Relaxed structures: GaInO3

In GaInO3, every Ga atom was replaced by Sc or Bi. Each began in the structure of GaInO3, and the atoms and the lattice relaxed within its symmetry.

ScInO3 (P2/m), unstable to distortion according to a learned potential, relaxed in PBEsol (VASP):
{"group": "P2/m", "cell": {"a": 5.197, "b": 3.476, "c": 10.981, "beta": 90.15}, "sites": [["In", "2n", 0.4213, 0.5, 0.3264], ["O", "1a", 0, 0, 0], ["O", "1h", 0.5, 0.5, 0.5], ["O", "2m", 0.244, 0, 0.2646], ["O", "2n", 0.2491, 0.5, 0.7828], ["Sc", "2m", 0.0853, 0, 0.8336]]}

ScInO3 (P2/m), unstable to distortion according to a learned potential, relaxed in GAM (VASP):
{"group": "P2/m", "cell": {"a": 5.288, "b": 3.519, "c": 11.041, "beta": 90.17}, "sites": [["In", "2n", 0.4179, 0.5, 0.6739], ["O", "1a", 0, 0, 0], ["O", "1h", 0.5, 0.5, 0.5], ["O", "2m", 0.2387, 0, 0.734], ["O", "2n", 0.2523, 0.5, 0.216], ["Sc", "2m", 0.0865, 0, 0.1664]]}

BiInO3 (P2/m), unstable to distortion according to a learned potential, relaxed in PBEsol (VASP):
{"group": "P2/m", "cell": {"a": 6.284, "b": 3.507, "c": 8.616, "beta": 99.83}, "sites": [["Bi", "2m", 0.177, 0, 0.2199], ["In", "2n", 0.3408, 0.5, 0.6847], ["O", "1a", 0, 0, 0], ["O", "1h", 0.5, 0.5, 0.5], ["O", "2m", 0.1708, 0, 0.6935], ["O", "2n", 0.3636, 0.5, 0.155]]}

ScInO3 (P2/m), held on the lattice of GaInO3, relaxed in PBEsol (VASP):
{"group": "P2/m", "cell": {"a": 5.038, "b": 3.289, "c": 10.741, "beta": 91.91}, "sites": [["In", "2n", 0.3323, 0.5, 0.6608], ["O", "1a", 0, 0, 0], ["O", "1h", 0.5, 0.5, 0.5], ["O", "2m", 0.1128, 0, 0.7083], ["O", "2n", 0.3704, 0.5, 0.1987], ["Sc", "2m", 0.1639, 0, 0.1599]]}

ScInO3 (P2/m), held on the lattice of GaInO3, relaxed in GAM (VASP):
{"group": "P2/m", "cell": {"a": 5.104, "b": 3.356, "c": 10.809, "beta": 91.72}, "sites": [["In", "2n", 0.3361, 0.5, 0.6624], ["O", "1a", 0, 0, 0], ["O", "1h", 0.5, 0.5, 0.5], ["O", "2m", 0.1226, 0, 0.7106], ["O", "2n", 0.3607, 0.5, 0.1994], ["Sc", "2m", 0.1604, 0, 0.1599]]}
